Relaxed structures: V2Mo

One point defect at a time was put into V2Mo: Mo vacancy; V-on-Mo antisite. The perfect cell has 24 atoms. Its lattice was held, and the atoms relaxed.

V2Mo (Fd-3m), relaxed in r2SCAN (VASP):
{"group": "Fd-3m", "origin": 2, "cell": {"a": 6.985}, "sites": [["Mo", "8b", 0.125, 0.125, 0.625], ["V", "16c", 0, 0, 0]]}

V2Mo (Fd-3m), relaxed in MS1 (VASP):
{"group": "Fd-3m", "origin": 2, "cell": {"a": 6.984}, "sites": [["Mo", "8b", 0.125, 0.125, 0.625], ["V", "16c", 0, 0, 0]]}

A neutral Mo vacancy in V2Mo (Fd-3m), 24-atom cell, relaxed in r2SCAN (VASP):
{"group": "P-43m", "cell": {"a": 6.985}, "sites": [["Mo", "3c", 0, 0.5, 0.5], ["Mo", "4e", 0.2564, 0.2564, 0.7436], ["V", "4e", 0.3718, 0.3718, 0.3718], ["V", "12i", 0.1201, 0.1201, 0.3697]]}

A neutral Mo vacancy in V2Mo (Fd-3m), 24-atom cell, relaxed in PBEsol (GPAW):
{"group": "P-43m", "cell": {"a": 6.94}, "sites": [["Mo", "3c", 0, 0.5, 0.5], ["Mo", "4e", 0.2562, 0.2562, 0.7438], ["V", "4e", 0.3722, 0.3722, 0.3722], ["V", "12i", 0.1207, 0.1207, 0.3704]]}

A neutral Mo vacancy in V2Mo (Fd-3m), 24-atom cell, relaxed in MS1 (VASP):
{"group": "P-43m", "cell": {"a": 6.984}, "sites": [["Mo", "3c", 0, 0.5, 0.5], ["Mo", "4e", 0.2561, 0.2561, 0.7439], ["V", "4e", 0.3728, 0.3728, 0.3728], ["V", "12i", 0.1218, 0.1218, 0.3712]]}

A neutral V-on-Mo antisite in V2Mo (Fd-3m), 24-atom cell, relaxed in r2SCAN (VASP):
{"group": "P-43m", "cell": {"a": 6.985}, "sites": [["Mo", "3c", 0, 0.5, 0.5], ["Mo", "4e", 0.2486, 0.2486, 0.7514], ["V", "1a", 0, 0, 0], ["V", "4e", 0.3747, 0.3747, 0.3747], ["V", "12i", 0.1242, 0.1242, 0.3738]]}

A neutral V-on-Mo antisite in V2Mo (Fd-3m), 24-atom cell, relaxed in PBEsol (GPAW):
{"group": "P-43m", "cell": {"a": 6.94}, "sites": [["Mo", "3c", 0, 0.5, 0.5], ["Mo", "4e", 0.2488, 0.2488, 0.7512], ["V", "1a", 0, 0, 0], ["V", "4e", 0.3748, 0.3748, 0.3748], ["V", "12i", 0.1243, 0.1243, 0.3739]]}

A neutral V-on-Mo antisite in V2Mo (Fd-3m), 24-atom cell, relaxed in MS1 (VASP):
{"group": "P-43m", "cell": {"a": 6.984}, "sites": [["Mo", "3c", 0, 0.5, 0.5], ["Mo", "4e", 0.2484, 0.2484, 0.7516], ["V", "1a", 0, 0, 0], ["V", "4e", 0.3748, 0.3748, 0.3748], ["V", "12i", 0.1244, 0.1244, 0.374]]}
